Relaxed structures: MgHg2Zn2Te5

In MgHg2Zn2Te5, every Te atom was replaced by S or Se. Each began in the structure of MgHg2Zn2Te5, and the atoms and the lattice relaxed within its symmetry.

MgHg2Zn2Te5 (C2221), relaxed in PBEsol (VASP):
{"group": "C222_1", "cell": {"a": 6.337, "b": 31.49, "c": 6.333}, "sites": [["Hg", "4b", 0, 0.0522, 0.25], ["Hg", "4b", 0, 0.4452, 0.25], ["Mg", "4b", 0, 0.3445, 0.75], ["Te", "4a", 0.2442, 0.5, 0], ["Te", "8c", 0.238, 0.1073, 0.9924], ["Te", "8c", 0.24, 0.2043, 0.5107], ["Zn", "4b", 0, 0.1554, 0.75], ["Zn", "4b", 0, 0.2499, 0.25]]}

MgHg2Zn2Te5 (C2221), relaxed in SOGGA (VASP):
{"group": "C222_1", "cell": {"a": 6.314, "b": 31.333, "c": 6.309}, "sites": [["Hg", "4b", 0, 0.0519, 0.25], ["Hg", "4b", 0, 0.4451, 0.25], ["Mg", "4b", 0, 0.3444, 0.75], ["Te", "4a", 0.2435, 0.5, 0], ["Te", "8c", 0.2374, 0.1071, 0.9926], ["Te", "8c", 0.2394, 0.2043, 0.5114], ["Zn", "4b", 0, 0.1553, 0.75], ["Zn", "4b", 0, 0.2499, 0.25]]}

MgHg2Zn2S5 (C2221), relaxed in PBEsol (VASP):
{"group": "C222_1", "cell": {"a": 5.619, "b": 28.219, "c": 5.615}, "sites": [["Hg", "4b", 0, 0.0549, 0.25], ["Hg", "4b", 0, 0.4436, 0.25], ["Mg", "4b", 0, 0.3419, 0.75], ["S", "4a", 0.2464, 0.5, 0], ["S", "8c", 0.2399, 0.1114, 0.9927], ["S", "8c", 0.2413, 0.2054, 0.5092], ["Zn", "4b", 0, 0.1581, 0.75], ["Zn", "4b", 0, 0.2499, 0.25]]}

MgHg2Zn2S5 (C2221), relaxed in SOGGA (VASP):
{"group": "C222_1", "cell": {"a": 5.602, "b": 28.083, "c": 5.598}, "sites": [["Hg", "4b", 0, 0.0547, 0.25], ["Hg", "4b", 0, 0.4435, 0.25], ["Mg", "4b", 0, 0.342, 0.75], ["S", "4a", 0.2459, 0.5, 0], ["S", "8c", 0.2393, 0.1113, 0.9926], ["S", "8c", 0.241, 0.2054, 0.5095], ["Zn", "4b", 0, 0.1581, 0.75], ["Zn", "4b", 0, 0.2499, 0.25]]}

MgHg2Zn2Se5 (C2221), relaxed in PBEsol (VASP):
{"group": "C222_1", "cell": {"a": 5.898, "b": 29.535, "c": 5.895}, "sites": [["Hg", "4b", 0, 0.0537, 0.25], ["Hg", "4b", 0, 0.4438, 0.25], ["Mg", "4b", 0, 0.3428, 0.75], ["Se", "4a", 0.2447, 0.5, 0], ["Se", "8c", 0.2391, 0.1101, 0.9934], ["Se", "8c", 0.2413, 0.205, 0.5093], ["Zn", "4b", 0, 0.1572, 0.75], ["Zn", "4b", 0, 0.2499, 0.25]]}

MgHg2Zn2Se5 (C2221), relaxed in r2SCAN (VASP):
{"group": "C222_1", "cell": {"a": 5.914, "b": 29.789, "c": 5.914}, "sites": [["Hg", "4b", 0, 0.0566, 0.25], ["Hg", "4b", 0, 0.4462, 0.25], ["Mg", "4b", 0, 0.1574, 0.75], ["Se", "4a", 0.2441, 0, 0.5], ["Se", "8c", 0.2397, 0.3893, 0.5053], ["Se", "8c", 0.2431, 0.2951, 0.9913], ["Zn", "4b", 0, 0.2506, 0.25], ["Zn", "4b", 0, 0.3425, 0.75]]}

MgHg2Zn2Se5 (C2221), relaxed in SOGGA (VASP):
{"group": "C222_1", "cell": {"a": 5.881, "b": 29.394, "c": 5.876}, "sites": [["Hg", "4b", 0, 0.0533, 0.25], ["Hg", "4b", 0, 0.4434, 0.25], ["Mg", "4b", 0, 0.3428, 0.75], ["Se", "4a", 0.2431, 0.5, 0], ["Se", "8c", 0.2379, 0.11, 0.9938], ["Se", "8c", 0.2411, 0.205, 0.5097], ["Zn", "4b", 0, 0.1573, 0.75], ["Zn", "4b", 0, 0.2498, 0.25]]}
